Crystal record: Rb2NaIrCl6 (Fm-3m)

The starting structure is a calculated one from the Alexandria database (agm004931857).

How was it computed?
Our DFT code relaxed the cell in r2SCAN, with our DFT code's soft PAW datasets, plane waves to 500 eV, Gaussian smearing of 0.02 eV. That geometry also served for the hybrid HSE06 (VASP). A copy was also relaxed with PBEsol (our DFT code).

Computing times, on virtual CPUs of a shared AMD EPYC server
Method | k-points | One run
r2SCAN (our DFT code) | 4×4×4 | 21 s on 1 CPU
PBEsol (our DFT code) | 4×4×4 | 15 s on 1 CPU
mBJ (VASP) | 4×4×4 | not given
DD-r2SCANH (VASP) | 2×2×2 | not given
HSE06 (VASP) | 2×2×2 | not given
HSE06+BSE (VASP) | 5×5×5 | not given
One run is the wall time to compute the 10-atom cell from scratch, at fixed geometry with those k-points, plus any analysis of its bands, orbitals and charges, which differs between methods. One run of DD-r2SCANH (VASP) leaves out the run for its permittivity. The time of a method with +BSE in its name includes its semilocal bands and screening, but not the run whose gap it borrows.

Spin-orbit coupling is left out of the properties listed below, though the crystal holds Ir.

Where are the atoms?
data_Rb2NaIrCl6
_symmetry_space_group_name_H-M 'Fm-3m'
_symmetry_Int_Tables_number 225
_cell_length_a 10.143
_cell_length_b 10.143
_cell_length_c 10.143
_cell_angle_alpha 90
_cell_angle_beta 90
_cell_angle_gamma 90
loop_
_atom_site_label
_atom_site_fract_x
_atom_site_fract_y
_atom_site_fract_z
Na1 0 0 0
Cl1 0 0 0.2676
Rb1 0.25 0.25 0.25
Ir1 0 0 0.5

Na has 6 Cl at 2.71 Å; Ir has 6 Cl at 2.36 Å.

What does the calculation predict?
Property | Method and value
Band gap (eV) | r2SCAN gives 1.96, HSE06 gives 3.13, PBEsol gives 1.47
Formation energy (eV/atom) | r2SCAN gives −1.634, PBEsol gives −1.418
Volume per atom (Å³) | r2SCAN gives 26.09, PBEsol gives 25.58
Mean static permittivity | r2SCAN gives 7.0, PBEsol gives 8.4
Bulk modulus (GPa) | PBEsol gives 25
Harmonic-mean electron mass (m_e) | r2SCAN gives 0.697, PBEsol gives 0.622

In r2SCAN the gap is direct; the valence edge is mainly Ir d and Cl p. The hybrid DD-r2SCANH in the program VASP disagrees on the band gap, giving 4.96 eV. mBJ in the program VASP disagrees on the harmonic-mean electron mass, giving 1.009 m_e. Excitons were added by the Bethe-Salpeter equation (HSE06+BSE, in VASP), on r2SCAN bands moved rigidly to the gap of HSE06. In tests, such excitons' binding energies lay 10 to 90% above those of published calculations. The ions are held still. In a polar crystal their screening weakens the real binding, at times severalfold if it is well under 1 eV. In HSE06+BSE, the lowest direct exciton's binding energy is 2.47 eV. The binding energy counts from the smallest direct gap, and that exciton is dark or weak.

What is known of its stability?
At 0 K, r2SCAN finds a vibration that is very soft or unstable.